Relaxed structures: Gd2Co2Si5Ge

In Gd2Co2Si5Ge, every Co atom was replaced by Mn or Ni. Each began in the structure of Gd2Co2Si5Ge, and the atoms and the lattice relaxed within its symmetry.

Gd2Co2Si5Ge (Amm2), spin-polarized, relaxed in r2SCAN:
{"group": "Amm2", "cell": {"a": 5.77, "b": 5.761, "c": 9.583}, "sites": [["Co", "2a", 0, 0, 0.664], ["Co", "2b", 0.5, 0, 0.1593], ["Gd", "2a", 0, 0, 0.0018], ["Gd", "2b", 0.5, 0, 0.4979], ["Ge", "2a", 0, 0, 0.427], ["Si", "2b", 0.5, 0, 0.9279], ["Si", "8f", 0.2574, 0.2433, 0.7579]]}

Gd2Co2Si5Ge (Amm2), spin-polarized, relaxed in HSE06:
{"group": "Amm2", "cell": {"a": 5.757, "b": 5.747, "c": 9.548}, "sites": [["Co", "2a", 0, 0, 0.665], ["Co", "2b", 0.5, 0, 0.1602], ["Gd", "2a", 0, 0, 0.0014], ["Gd", "2b", 0.5, 0, 0.498], ["Ge", "2a", 0, 0, 0.4278], ["Si", "2b", 0.5, 0, 0.9292], ["Si", "8f", 0.2565, 0.2442, 0.757]]}

Gd2Co2Si5Ge (Amm2), spin-polarized, relaxed in HSE03:
{"group": "Amm2", "cell": {"a": 5.763, "b": 5.753, "c": 9.552}, "sites": [["Co", "2a", 0, 0, 0.665], ["Co", "2b", 0.5, 0, 0.1602], ["Gd", "2a", 0, 0, 0.0016], ["Gd", "2b", 0.5, 0, 0.4981], ["Ge", "2a", 0, 0, 0.4276], ["Si", "2b", 0.5, 0, 0.929], ["Si", "8f", 0.2567, 0.2441, 0.757]]}

Gd2Mn2Si5Ge (Amm2), spin-polarized, relaxed in r2SCAN:
{"group": "Amm2", "cell": {"a": 5.853, "b": 5.853, "c": 9.815}, "sites": [["Gd", "2a", 0, 0, 0.9978], ["Gd", "2b", 0.5, 0, 0.495], ["Ge", "2a", 0, 0, 0.4343], ["Mn", "2a", 0, 0, 0.6656], ["Mn", "2b", 0.5, 0, 0.1596], ["Si", "2b", 0.5, 0, 0.9307], ["Si", "8f", 0.2576, 0.2437, 0.7566]]}

Gd2Mn2Si5Ge (Amm2), spin-polarized, relaxed in HSE06 (doubtful):
{"group": "Amm2", "cell": {"a": 6.036, "b": 6.024, "c": 9.814}, "sites": [["Gd", "2a", 0, 0, 0.992], ["Gd", "2b", 0.5, 0, 0.4944], ["Ge", "2a", 0, 0, 0.4165], ["Mn", "2a", 0, 0, 0.6623], ["Mn", "2b", 0.5, 0, 0.1594], ["Si", "2b", 0.5, 0, 0.9196], ["Si", "8f", 0.2611, 0.2427, 0.7664]]}

Gd2Mn2Si5Ge (Amm2), spin-polarized, relaxed in HSE03 (doubtful):
{"group": "Amm2", "cell": {"a": 6.034, "b": 6.022, "c": 9.82}, "sites": [["Gd", "2a", 0, 0, 0.993], ["Gd", "2b", 0.5, 0, 0.4946], ["Ge", "2a", 0, 0, 0.4165], ["Mn", "2a", 0, 0, 0.6622], ["Mn", "2b", 0.5, 0, 0.1593], ["Si", "2b", 0.5, 0, 0.9198], ["Si", "8f", 0.2609, 0.2424, 0.7661]]}

Gd2Ni2Si5Ge (Amm2), spin-polarized, relaxed in r2SCAN:
{"group": "Amm2", "cell": {"a": 5.86, "b": 5.861, "c": 9.419}, "sites": [["Gd", "2a", 0, 0, 0.0072], ["Gd", "2b", 0.5, 0, 0.4999], ["Ge", "2a", 0, 0, 0.4161], ["Ni", "2a", 0, 0, 0.6628], ["Ni", "2b", 0.5, 0, 0.1585], ["Si", "2b", 0.5, 0, 0.92], ["Si", "8f", 0.2588, 0.2408, 0.7613]]}

Gd2Ni2Si5Ge (Amm2), spin-polarized, relaxed in HSE06:
{"group": "Amm2", "cell": {"a": 5.861, "b": 5.866, "c": 9.397}, "sites": [["Gd", "2a", 0, 0, 0.0071], ["Gd", "2b", 0.5, 0, 0.5], ["Ge", "2a", 0, 0, 0.4159], ["Ni", "2a", 0, 0, 0.6635], ["Ni", "2b", 0.5, 0, 0.1589], ["Si", "2b", 0.5, 0, 0.9197], ["Si", "8f", 0.2578, 0.242, 0.7611]]}

Gd2Ni2Si5Ge (Amm2), spin-polarized, relaxed in HSE03:
{"group": "Amm2", "cell": {"a": 5.867, "b": 5.871, "c": 9.401}, "sites": [["Gd", "2a", 0, 0, 0.0073], ["Gd", "2b", 0.5, 0, 0.5002], ["Ge", "2a", 0, 0, 0.4158], ["Ni", "2a", 0, 0, 0.6635], ["Ni", "2b", 0.5, 0, 0.1588], ["Si", "2b", 0.5, 0, 0.9197], ["Si", "8f", 0.2579, 0.2419, 0.7611]]}
